Relaxed structures: Sc4ZrRh5

Films of Sc4ZrRh5 were cut with (110) or (101) faces. Each has the bulk's composition, and bare surfaces. Indices refer to the conventional cell of the ordered crystal (P4/mmm). On the cubic axes of the simpler crystal in which Sc and Zr aren't told apart, (110) is of the type {110} and (101) is of the type {510}. The in-plane lattice was held at the bulk's, and all atoms relaxed.

The (110) surface of Sc4ZrRh5 (P4/mmm), 9.0 Å film, relaxed in r2SCAN:
40
Lattice="16.4877 0 0 0 4.5161 0 0 0 19.7131" pbc="T T F"
Zr 0 2.258 6.318
Sc 3.304 2.258 6.379
Sc 6.601 2.258 6.427
Sc 9.887 2.258 6.427
Sc 13.184 2.258 6.379
Rh 1.606 0 6.619
Rh 4.952 0 6.636
Rh 8.244 0 6.642
Rh 11.536 0 6.636
Rh 14.882 0 6.619
Zr 0 0 8.687
Sc 3.338 0 8.705
Sc 6.603 0 8.721
Sc 9.885 0 8.721
Sc 13.149 0 8.705
Rh 1.612 2.258 8.678
Rh 4.939 2.258 8.7
Rh 8.244 2.258 8.704
Rh 11.548 2.258 8.7
Rh 14.876 2.258 8.678
Rh 1.612 0 11.035
Rh 4.939 0 11.013
Rh 8.244 0 11.009
Rh 11.548 0 11.013
Rh 14.876 0 11.035
Zr 0 2.258 11.026
Sc 3.338 2.258 11.008
Sc 6.603 2.258 10.993
Sc 9.885 2.258 10.993
Sc 13.149 2.258 11.008
Rh 1.606 2.258 13.094
Rh 4.952 2.258 13.077
Rh 8.244 2.258 13.071
Rh 11.536 2.258 13.077
Rh 14.882 2.258 13.094
Sc 3.304 0 13.334
Sc 6.601 0 13.287
Sc 9.887 0 13.287
Sc 13.184 0 13.334
Zr 0 0 13.395

The (110) surface of Sc4ZrRh5 (P4/mmm), 9.0 Å film, relaxed in PBEsol:
40
Lattice="16.3809 0 0 0 4.4753 0 0 0 19.7131" pbc="T T F"
Zr 0 2.238 6.352
Sc 3.29 2.238 6.403
Sc 6.56 2.238 6.45
Sc 9.821 2.238 6.45
Sc 13.091 2.238 6.403
Rh 1.601 0 6.646
Rh 14.78 0 6.646
Rh 4.921 0 6.667
Rh 8.19 0 6.671
Rh 11.46 0 6.667
Zr 0 0 8.702
Sc 3.317 0 8.719
Sc 6.561 0 8.734
Sc 9.82 0 8.734
Sc 13.064 0 8.719
Rh 1.605 2.238 8.685
Rh 4.909 2.238 8.707
Rh 8.19 2.238 8.712
Rh 11.472 2.238 8.707
Rh 14.776 2.238 8.685
Rh 1.605 0 11.029
Rh 4.909 0 11.006
Rh 8.19 0 11.001
Rh 11.472 0 11.006
Rh 14.776 0 11.029
Zr 0 2.238 11.012
Sc 3.317 2.238 10.994
Sc 6.561 2.238 10.979
Sc 9.82 2.238 10.979
Sc 13.064 2.238 10.994
Rh 4.921 2.238 13.046
Rh 8.19 2.238 13.042
Rh 11.46 2.238 13.046
Rh 1.601 2.238 13.067
Rh 14.78 2.238 13.067
Sc 3.29 0 13.311
Sc 6.56 0 13.263
Sc 9.821 0 13.263
Sc 13.091 0 13.311
Zr 0 0 13.361

The (101) surface of Sc4ZrRh5 (P4/mmm), 12.4 Å film, relaxed in r2SCAN:
40
Lattice="16.7941 0 0 0 3.1934 0 0 0 24.816" pbc="T T F"
Sc 9.446 0 6.555
Rh 1.223 1.597 6.719
Sc 12.818 0 7.176
Rh 4.632 1.597 7.361
Zr 16.267 0 7.604
Rh 7.933 1.597 7.784
Rh 11.002 1.597 8.247
Sc 2.784 0 8.254
Sc 5.946 0 8.881
Rh 14.228 1.597 8.852
Rh 0.713 1.597 9.589
Sc 9.095 0 9.656
Sc 12.294 0 10.233
Rh 3.987 1.597 10.235
Zr 15.584 0 10.787
Rh 7.203 1.597 10.869
Sc 2.105 0 11.428
Rh 10.437 1.597 11.492
Sc 5.3 0 12.05
Rh 13.693 1.597 12.12
Rh 0.08 1.597 12.696
Sc 8.473 0 12.766
Rh 3.335 1.597 13.324
Sc 11.667 0 13.388
Rh 6.57 1.597 13.947
Zr 14.982 0 14.029
Sc 1.478 0 14.583
Rh 9.786 1.597 14.581
Sc 4.678 0 15.16
Rh 13.06 1.597 15.227
Sc 7.826 0 15.935
Rh 16.338 1.597 15.964
Sc 10.989 0 16.562
Rh 2.771 1.597 16.569
Rh 5.84 1.597 17.032
Zr 14.3 0 17.212
Rh 9.141 1.597 17.455
Sc 0.954 0 17.64
Rh 12.549 1.597 18.097
Sc 4.327 0 18.261

The (101) surface of Sc4ZrRh5 (P4/mmm), 12.4 Å film, relaxed in PBEsol:
40
Lattice="16.6838 0 0 0 3.1645 0 0 0 24.816" pbc="T T F"
Sc 9.396 0 6.593
Rh 1.224 1.582 6.769
Sc 12.741 0 7.21
Rh 4.622 1.582 7.4
Zr 16.153 0 7.656
Rh 7.879 1.582 7.814
Sc 2.768 0 8.283
Rh 10.923 1.582 8.284
Sc 5.911 0 8.923
Rh 14.124 1.582 8.89
Rh 0.724 1.582 9.607
Sc 9.039 0 9.674
Sc 12.217 0 10.251
Rh 3.965 1.582 10.252
Zr 15.481 0 10.805
Rh 7.157 1.582 10.884
Sc 2.09 0 11.435
Rh 10.364 1.582 11.498
Sc 5.261 0 12.057
Rh 13.581 1.582 12.127
Rh 0.101 1.582 12.689
Sc 8.421 0 12.759
Rh 3.318 1.582 13.318
Sc 11.593 0 13.381
Rh 6.525 1.582 13.932
Zr 14.885 0 14.011
Sc 1.465 0 14.565
Rh 9.717 1.582 14.564
Sc 4.643 0 15.142
Rh 12.958 1.582 15.209
Sc 7.771 0 15.893
Rh 16.242 1.582 15.926
Sc 10.914 0 16.533
Rh 2.759 1.582 16.532
Rh 5.803 1.582 17.002
Zr 14.213 0 17.16
Rh 9.06 1.582 17.416
Sc 0.941 0 17.606
Rh 12.458 1.582 18.047
Sc 4.287 0 18.223
